Relaxed structures: WMoS2Se2

In WMoS2Se2, one S atom in 8 was replaced by P, Cl or Te. All runs used one cell of 24 atoms, in which the atoms and the lattice relaxed.

WMoS2Se2 (P-6m2), relaxed in r2SCAN+D3(BJ) (VASP):
{"group": "P-6m2", "cell": {"a": 3.234, "c": 12.684}, "sites": [["Mo", "1d", "1/3", "2/3", 0.5], ["S", "2i", "2/3", "1/3", 0.3791], ["Se", "2h", "1/3", "2/3", 0.1332], ["W", "1e", "2/3", "1/3", 0]]}

WMoS2Se2 (P-6m2), relaxed in rev-vdW-DF2 (VASP):
{"group": "P-6m2", "cell": {"a": 3.234, "c": 12.695}, "sites": [["Mo", "1d", "1/3", "2/3", 0.5], ["S", "2i", "2/3", "1/3", 0.3781], ["Se", "2h", "1/3", "2/3", 0.1349], ["W", "1e", "2/3", "1/3", 0]]}

P substituting for S in WMoS2Se2 (P-6m2), 1 in 8, relaxed in r2SCAN+D3(BJ) (VASP):
{"group": "P3m1", "cell": {"a": 6.494, "c": 12.482}, "sites": [["Mo", "1b", "1/3", "2/3", 0.4967], ["Mo", "3d", 0.333, 0.1665, 0.498], ["P", "1a", 0, 0, 0.3754], ["S", "1a", 0, 0, 0.6201], ["S", "3d", 0.0035, 0.5017, 0.6199], ["S", "3d", 0.5005, 0.0009, 0.3762], ["Se", "1b", "1/3", "2/3", 0.1367], ["Se", "1b", "1/3", "2/3", 0.8675], ["Se", "3d", 0.332, 0.166, 0.137], ["Se", "3d", 0.3337, 0.1668, 0.8671], ["W", "1a", 0, 0, 0.0019], ["W", "3d", 0.5002, 0.0003, 0.0024]]}

P substituting for S in WMoS2Se2 (P-6m2), 1 in 8, relaxed in rev-vdW-DF2 (VASP):
{"group": "P3m1", "cell": {"a": 6.495, "c": 12.482}, "sites": [["Mo", "1b", "1/3", "2/3", 0.4965], ["Mo", "3d", 0.3334, 0.1667, 0.4978], ["P", "1a", 0, 0, 0.3733], ["S", "1a", 0, 0, 0.6208], ["S", "3d", 0.0034, 0.5017, 0.6208], ["S", "3d", 0.5005, 0.0009, 0.3749], ["Se", "1b", "1/3", "2/3", 0.1388], ["Se", "1b", "1/3", "2/3", 0.8659], ["Se", "3d", 0.3318, 0.1659, 0.1391], ["Se", "3d", 0.3337, 0.1668, 0.8654], ["W", "1a", 0, 0, 0.0022], ["W", "3d", 0.5002, 0.0004, 0.0027]]}

Cl substituting for S in WMoS2Se2 (P-6m2), 1 in 8, relaxed in r2SCAN+D3(BJ) (VASP):
{"group": "P3m1", "cell": {"a": 6.499, "c": 12.671}, "sites": [["Cl", "1a", 0, 0, 0.3713], ["Mo", "1b", "1/3", "2/3", 0.5014], ["Mo", "3d", 0.3423, 0.1711, 0.501], ["S", "1a", 0, 0, 0.6172], ["S", "3d", 0.0003, 0.5001, 0.381], ["S", "3d", 0.5011, 0.0022, 0.6219], ["Se", "1b", "1/3", "2/3", 0.1329], ["Se", "1b", "1/3", "2/3", 0.8669], ["Se", "3d", 0.3332, 0.1666, 0.867], ["Se", "3d", 0.3336, 0.1668, 0.1327], ["W", "1a", 0, 0, 0], ["W", "3d", 0.0001, 0.5001, 0.9999]]}

Cl substituting for S in WMoS2Se2 (P-6m2), 1 in 8, relaxed in rev-vdW-DF2 (VASP):
{"group": "P3m1", "cell": {"a": 6.493, "c": 12.686}, "sites": [["Cl", "1a", 0, 0, 0.37], ["Mo", "1b", "1/3", "2/3", 0.5013], ["Mo", "3d", 0.3417, 0.1709, 0.5011], ["S", "1a", 0, 0, 0.6189], ["S", "3d", 0.0002, 0.5001, 0.3797], ["S", "3d", 0.5011, 0.0022, 0.623], ["Se", "1b", "1/3", "2/3", 0.1346], ["Se", "1b", "1/3", "2/3", 0.8651], ["Se", "3d", 0.3332, 0.1666, 0.8652], ["Se", "3d", 0.3336, 0.1668, 0.1344], ["W", "1a", 0, 0, 0.9999], ["W", "3d", 0.0002, 0.5001, 0.9999]]}

Te substituting for S in WMoS2Se2 (P-6m2), 1 in 8, relaxed in r2SCAN+D3(BJ) (VASP):
{"group": "P3m1", "cell": {"a": 6.507, "c": 12.922}, "sites": [["Mo", "1b", "1/3", "2/3", 0.5064], ["Mo", "3d", 0.3397, 0.1698, 0.507], ["S", "1a", 0, 0, 0.6209], ["S", "3d", 0.0019, 0.5009, 0.6257], ["S", "3d", 0.5001, 0.0002, 0.3883], ["Se", "1b", "1/3", "2/3", 0.1266], ["Se", "1b", "1/3", "2/3", 0.8653], ["Se", "3d", 0.3328, 0.1664, 0.8657], ["Se", "3d", 0.3351, 0.1676, 0.1258], ["Te", "1a", 0, 0, 0.3594], ["W", "1a", 0, 0, 0.9964], ["W", "3d", 0.0007, 0.5003, 0.9957]]}

Te substituting for S in WMoS2Se2 (P-6m2), 1 in 8, relaxed in rev-vdW-DF2 (VASP):
{"group": "P3m1", "cell": {"a": 6.508, "c": 12.935}, "sites": [["Mo", "1b", "1/3", "2/3", 0.5063], ["Mo", "3d", 0.3395, 0.1698, 0.5072], ["S", "1a", 0, 0, 0.6221], ["S", "3d", 0.0019, 0.5009, 0.6267], ["S", "3d", 0.5001, 0.0003, 0.3874], ["Se", "1b", "1/3", "2/3", 0.1284], ["Se", "1b", "1/3", "2/3", 0.8636], ["Se", "3d", 0.3328, 0.1664, 0.864], ["Se", "3d", 0.3353, 0.1676, 0.1274], ["Te", "1a", 0, 0, 0.3581], ["W", "1a", 0, 0, 0.9964], ["W", "3d", 0.0008, 0.5004, 0.9956]]}
